Crystal record: Au2In2PbSb (R3m)

Au2In2PbSb was derived from Au2In2SnSb (R3m; itself made from AuIn2 by substitution) by replacing Sn by Pb.

Our DFT code relaxed the cell in r2SCAN, with our DFT code's soft PAW datasets, plane waves to 500 eV, Gaussian smearing of 0.1 eV. A copy was also relaxed with PBEsol (our DFT code), the machine-learned potential SevenNet-l3i5 and r2SCAN-L (VASP).

Computing times, on virtual CPUs of a shared Intel Xeon server
Method | k-points | One run
r2SCAN (our DFT code) | 9×9×9 | 3.5 min on 2 CPUs
PBEsol (our DFT code) | 9×9×9 | 4.3 min on 1 CPU
r2SCAN-L (VASP) | 9×9×9 | not given
HSE06 (our DFT code) | 7×7×7 | 3 min on 8 CPUs
SevenNet-l3i5 | n/a | under 1 s on 1 CPU
One run is the wall time to compute the 6-atom cell from scratch, at fixed geometry with those k-points, plus any analysis of its bands, orbitals and charges, which differs between methods.

r2SCAN-L is an orbital-free form of r2SCAN, which takes the density's Laplacian in place of the kinetic energy density. The density of states is a broadened average over interpolated bands, and can be 20% or more from the value at the Fermi level itself.

data_Au2In2PbSb
_symmetry_space_group_name_H-M 'R3m'
_symmetry_Int_Tables_number 160
_cell_length_a 4.669
_cell_length_b 4.669
_cell_length_c 24.467
_cell_angle_alpha 90
_cell_angle_beta 90
_cell_angle_gamma 120
loop_
_atom_site_label
_atom_site_fract_x
_atom_site_fract_y
_atom_site_fract_z
In1 0 0 0.127
In2 0 0 0.8726
Pb1 0 0 0.3811
Sb1 0 0 0.6208
Au1 0 0 0.9941
Au2 0 0 0.5044

Property | r2SCAN | PBEsol | SevenNet-l3i5 | r2SCAN-L
Formation energy (eV/atom) | −0.143 | −0.118 | −0.139 | n/a
Volume per atom (Å³) | 25.66 | 25.07 | 26.97 | 26.42
Bulk modulus (GPa) | n/a | 69 | 46 | n/a
Density of states at E_F (states/eV per atom) | 0.32 | 0.36 | n/a | 0.39
Shear modulus (GPa) | n/a | 13 | 6 | n/a
Debye temperature from elasticity (K) | n/a | 126 | 90 | n/a
Highest phonon at Γ (cm⁻¹) | 125 | 127 | 113 | n/a

It has no band gap in r2SCAN. It has none in HSE06 either.

At 0 K, r2SCAN finds no imaginary vibration at the zone centre, though SevenNet-l3i5 finds a vibration that is very soft or unstable.